Ag4Pb2Se3S3 (Cm)

Ag4Pb2Se3S3 was modelled from Ag2GeS3 (Cmc21) by replacing Ge by Pb, then making a 1 + 1 superlattice of S and Se (001) planes.

How was it computed?
Structure relaxed by PBEsol in the program GPAW. Relaxed separately: the machine-learned potential MACE-MPA-0 and r2SCAN (VASP).

Computing times, on virtual CPUs of a shared Intel Xeon server
Method | k-points | One run
PBEsol (GPAW) | 4×5×5 | 2.1 min on 8 CPUs
r2SCAN (VASP) | 4×5×5 | not given
MACE-MPA-0 | n/a | under 1 s on 1 CPU
One run is the wall time to compute the 12-atom cell from scratch, at fixed geometry with those k-points, plus any analysis of its bands, orbitals and charges, which differs between methods.

The formation energy's elemental references include the S8 molecule. The density of states is a broadened average over interpolated bands, and can be 20% or more from the value at the Fermi level itself.

Where are the atoms?
The crystal is monoclinic, Cm (No. 8), with a = 7.201 Å, b = 12.621 Å, c = 6.905 Å, β = 90.3°. Its sites are Se 2a (0.685, 0, 0.878), 4b (0.162, 0.1738, 0.859); S 2a (0.318, 0, 0.367), 4b (0.334, 0.3303, 0.376); Pb 2a (0.671, 0, 0.479), 2a (0.322, 0, 0.985); Ag 4b (0.339, 0.3292, 0.020), 4b (0.166, 0.1685, 0.477).

What is known of its stability?
At 0 K, MACE-MPA-0 finds no imaginary vibration at the zone centre.

What does the calculation predict?
Property | PBEsol | MACE-MPA-0 | r2SCAN
Formation energy (eV/atom) | −0.077 | −0.118 | −0.168
Volume per atom (Å³) | 26.15 | 27.75 | 27.09
Bulk modulus (GPa) | n/a | 45 | n/a
Density of states within 0.4 eV of E_F (states/eV per atom) | 0.45 | n/a | n/a

It has no band gap in PBEsol, and the states at the Fermi level are mainly Ag d, S p and Se p.